Crystal record: Mg2BiS (R-3m)

The starting structure is a calculated one from the Alexandria database (agm001947556).

Structure relaxed by r2SCAN in our DFT code. Relaxed separately: the hybrid HSE06 (our DFT code), PBEsol (our DFT code) and the machine-learned potential SevenNet-l3i5.

Computing times, on virtual CPUs of a shared AMD EPYC server
Method | k-points | One run
r2SCAN (our DFT code) | 11×11×11 | 42 s on 1 CPU
PBEsol (our DFT code) | 11×11×11 | 28 s on 1 CPU
MVS (VASP) | 11×11×11 | not given
r2SCAN+rVV10 (VASP) | 11×11×11 | not given
HSE06 (our DFT code) | 9×9×9 | 31 s on 6 CPUs
SevenNet-l3i5 | n/a | under 1 s on 1 CPU
One run is the wall time to compute the 4-atom cell from scratch, at fixed geometry with those k-points, plus any analysis of its bands, orbitals and charges, which differs between methods.

The formation energy's elemental references include the S8 molecule. The Fermi velocity is from interpolated bands, which at times puts it 10 to 20% too low. HSE06 tends to make a metal's bands too wide and its moments too large, so a GGA is often nearer to measurement. The density of states is a broadened average over interpolated bands, and can be 20% or more from the value at the Fermi level itself.

Property | r2SCAN | HSE06 | PBEsol | SevenNet-l3i5
Formation energy (eV/atom) | −0.875 | −0.829 | −0.780 | −0.704
Volume per atom (Å³) | 22.20 | 22.04 | 21.94 | 22.76
Bulk modulus (GPa) | n/a | 58 | 56 | 53
Density of states at E_F (states/eV per atom) | 0.21 | 0.20 | 0.23 | n/a
Highest phonon at Γ (cm⁻¹) | 321 | 318 | 308 | 264
Mean Fermi velocity (10⁵ m/s) | 9.2 | 9.9 | 8.8 | n/a

It has no band gap in r2SCAN, and the states at the Fermi level are mainly Bi p. It has none in HSE06 either.

At 0 K, r2SCAN finds no imaginary vibration at the zone centre.

The crystal is trigonal (R-3m). Its primitive cell in POSCAR format:
Mg2BiS
1.0
1.898 3.2874 0
-1.898 3.2874 0
0 -2.1916 7.1174
Mg S Bi
2 1 1
Direct
0.2355 0.2355 0.7066
0.7645 0.7645 0.2934
0.5 0.5 0.5
0 0 0